Relaxed structures: LiGaSeS

In LiGaSeS, every Ga atom was replaced by Al, Fe or In. Each began in the structure of LiGaSeS, and the atoms and the lattice relaxed within its symmetry.

LiGaSeS (I212121), relaxed in vdW-DF3-opt2 (Quantum ESPRESSO):
{"group": "I2_12_12_1", "cell": {"a": 5.619, "b": 5.77, "c": 10.607}, "sites": [["Ga", "4c", 0, 0.25, 0.1226], ["Li", "4c", 0, 0.25, 0.6094], ["S", "4b", 0.25, 0.0253, 0], ["Se", "4a", 0.2477, 0.5, 0.25]]}

LiGaSeS (I212121), relaxed in AM05 (VASP):
{"group": "I2_12_12_1", "cell": {"a": 5.662, "b": 5.811, "c": 10.498}, "sites": [["Ga", "4c", 0, 0.25, 0.1221], ["Li", "4c", 0, 0.25, 0.61], ["S", "4b", 0.25, 0.0312, 0], ["Se", "4a", 0.2409, 0.5, 0.25]]}

LiFeSeS (I212121), not the ground state, relaxed in r2SCAN (our DFT code) (doubtful):
{"group": "I2_12_12_1", "cell": {"a": 5.567, "b": 5.592, "c": 9.934}, "sites": [["Fe", "4c", 0, 0.25, 0.1334], ["Li", "4c", 0, 0.25, 0.6423], ["S", "4a", 0.1896, 0, 0.25], ["Se", "4b", 0.25, 0.4587, 0]]}

LiFeSeS (I212121), not the ground state, relaxed in PBEsol (our DFT code) (doubtful):
{"group": "I2_12_12_1", "cell": {"a": 5.509, "b": 5.602, "c": 9.785}, "sites": [["Fe", "4c", 0, 0.25, 0.1332], ["Li", "4c", 0, 0.25, 0.6472], ["S", "4a", 0.185, 0, 0.25], ["Se", "4b", 0.25, 0.4593, 0]]}

LiFeSeS (I212121), not the ground state, relaxed in AM05 (VASP) (doubtful):
{"group": "I2_12_12_1", "cell": {"a": 5.543, "b": 5.636, "c": 9.829}, "sites": [["Fe", "4c", 0, 0.25, 0.1338], ["Li", "4c", 0, 0.25, 0.6456], ["S", "4a", 0.1841, 0, 0.25], ["Se", "4b", 0.25, 0.4543, 0]]}

LiFeSeS (I212121), not the ground state, relaxed in HSE06 (our DFT code) (doubtful):
{"group": "I2_12_12_1", "cell": {"a": 5.524, "b": 5.804, "c": 9.661}, "sites": [["Fe", "4c", 0, 0.25, 0.1303], ["Li", "4c", 0, 0.25, 0.6465], ["S", "4a", 0.1831, 0, 0.25], ["Se", "4b", 0.25, 0.4719, 0]]}

LiInSeS (I212121), relaxed in vdW-DF3-opt2 (Quantum ESPRESSO):
{"group": "I2_12_12_1", "cell": {"a": 5.74, "b": 5.891, "c": 11.502}, "sites": [["In", "4c", 0, 0.25, 0.1241], ["Li", "4c", 0, 0.25, 0.6105], ["S", "4b", 0.25, 0.0002, 0], ["Se", "4a", 0.2254, 0.5, 0.75]]}

LiInSeS (I212121), relaxed in AM05 (VASP):
{"group": "I2_12_12_1", "cell": {"a": 5.783, "b": 5.923, "c": 11.432}, "sites": [["In", "4c", 0, 0.25, 0.1236], ["Li", "4c", 0, 0.25, 0.6111], ["S", "4b", 0.25, 0.0061, 0], ["Se", "4a", 0.2327, 0.5, 0.75]]}

LiInSeS (I212121), relaxed in rev-vdW-DF2 (CP2K):
{"group": "I2_12_12_1", "cell": {"a": 5.766, "b": 5.927, "c": 11.584}, "sites": [["In", "4c", 0, 0.25, 0.1243], ["Li", "4c", 0, 0.25, 0.6103], ["S", "4b", 0.25, 0.0002, 0.5], ["Se", "4a", 0.224, 0.5, 0.75]]}
